Crystal record: SnPtCo2O4 (C2/m)

The starting structure is that of PtCoO2 (R-3m), with half of the Pt replaced by Sn in one ordered arrangement.

We optimised the atoms and lattice with plane-wave PBEsol in VASP, keeping the symmetry. For comparison we relaxed it with the machine-learned potential PET-OMAD-S.

Computing times, on virtual CPUs of a shared server
Method | k-points | One run
PBEsol (VASP) | 12×7×12 | 3.9 min on 2 CPUs
PET-OMAD-S | n/a | under 1 s on 1 CPU
One run is the wall time to compute the 8-atom cell from scratch, at fixed geometry with those k-points, plus any analysis of its bands, orbitals and charges, which differs between methods.

The density of states is a broadened average over interpolated bands, and can be 20% or more from the value at the Fermi level itself. The properties listed below are for a state with no moment on Co. The k-mesh alone can make changes of about 3% in the density of states, so its trend here is hardly resolved.

The crystal is monoclinic (C2/m). Its primitive cell in POSCAR format:
SnPtCo2O4
1.0
-2.8992 0 0
0 -0.6423 4.7826
1.4496 6.2317 0.0001
O Co Sn Pt
4 2 1 1
Direct
0.3244 0.437 0.6489
0.1699 0.0575 0.3399
0.8301 0.9425 0.6601
0.6756 0.563 0.3511
0.7488 0.248 0.4977
0.2512 0.752 0.5023
0.5 0.5 0
0 0 0

Property | PBEsol | PET-OMAD-S
Formation energy (eV/atom) | −1.055 | n/a
Volume per atom (Å³) | 10.80 | 10.76
Bulk modulus (GPa) | n/a | 207
Density of states at E_F (states/eV per atom) | 0.27 | n/a

It has no band gap in PBEsol, and the states at the Fermi level are mainly Co d and Pt d.

At 0 K, PET-OMAD-S finds no imaginary vibration in a supercell of 32 atoms.